Relaxed structures from a DFT study of ZnO (P63mc) with Br on 2.78% of the O sites (1.2×10²¹ cm⁻³); periodic array of neutral dopants, at the undoped r2SCAN lattice

They can include metastable forms, forms that only their symmetry keeps from distorting, and reference structures, such as a clean host or a free molecule. Many lattices were held, and may come from another functional.

A doped cell (1 Br, 35 O and 36 Zn atoms), relaxed in r2SCAN on the undoped crystal's lattice:
72
Lattice="9.7064 0 0 4.8532 8.406 0 0 0 10.4233" pbc="T T T"
Zn 6.42 1.892 0.029
Zn 9.757 1.891 0.029
Zn 4.849 4.614 0.029
Zn 11.33 4.615 0.029
Zn 8.09 4.671 0.01
Zn 6.517 7.504 0.029
Zn 9.662 7.505 0.029
Zn 12.942 7.472 0.018
O 3.236 1.868 1.97
O 6.435 1.887 1.982
O 9.743 1.887 1.982
O 4.852 4.629 1.982
O 11.328 4.631 1.982
O 8.09 4.67 1.981
O 6.506 7.494 1.982
O 9.674 7.495 1.982
O 12.943 7.473 2.024
Zn 8.089 1.003 2.493
Zn 4.913 6.504 2.493
Zn 11.266 6.505 2.494
Zn 1.634 0.943 2.631
Zn 4.838 0.944 2.631
Zn 3.236 3.718 2.631
Zn 6.481 3.742 2.632
Zn 9.699 3.742 2.631
Zn 8.09 6.528 2.631
O 8.089 0.991 4.483
O 4.902 6.51 4.482
O 11.277 6.51 4.483
O 1.614 0.932 4.6
O 4.856 0.932 4.601
O 3.236 3.739 4.601
O 6.474 3.738 4.597
O 9.705 3.737 4.597
O 8.089 6.536 4.596
Zn 12.942 7.473 4.607
Zn 3.235 1.868 5.212
Zn 6.479 1.865 5.191
Zn 9.698 1.865 5.191
Zn 4.855 4.679 5.191
Zn 8.09 4.671 5.203
Zn 11.323 4.679 5.191
Zn 6.464 7.466 5.191
Zn 9.714 7.466 5.191
Br 12.942 7.471 7.105
O 3.235 1.867 7.183
O 6.448 1.893 7.173
O 9.729 1.892 7.173
O 4.864 4.637 7.173
O 11.314 4.637 7.173
O 8.09 4.67 7.185
O 6.504 7.479 7.173
O 9.674 7.479 7.173
Zn 1.627 0.939 7.804
Zn 4.844 0.94 7.805
Zn 3.236 3.725 7.805
Zn 6.477 3.739 7.807
Zn 9.703 3.738 7.807
Zn 8.089 6.533 7.807
Zn 8.088 1.329 8.003
Zn 5.197 6.339 8.003
Zn 10.981 6.339 8.003
O 1.621 0.936 9.776
O 4.85 0.936 9.776
O 3.236 3.731 9.776
O 6.478 3.74 9.78
O 9.701 3.74 9.779
O 8.089 6.532 9.779
O 8.088 0.965 9.895
O 4.879 6.523 9.896
O 11.298 6.523 9.895
Zn 3.235 1.868 10.421
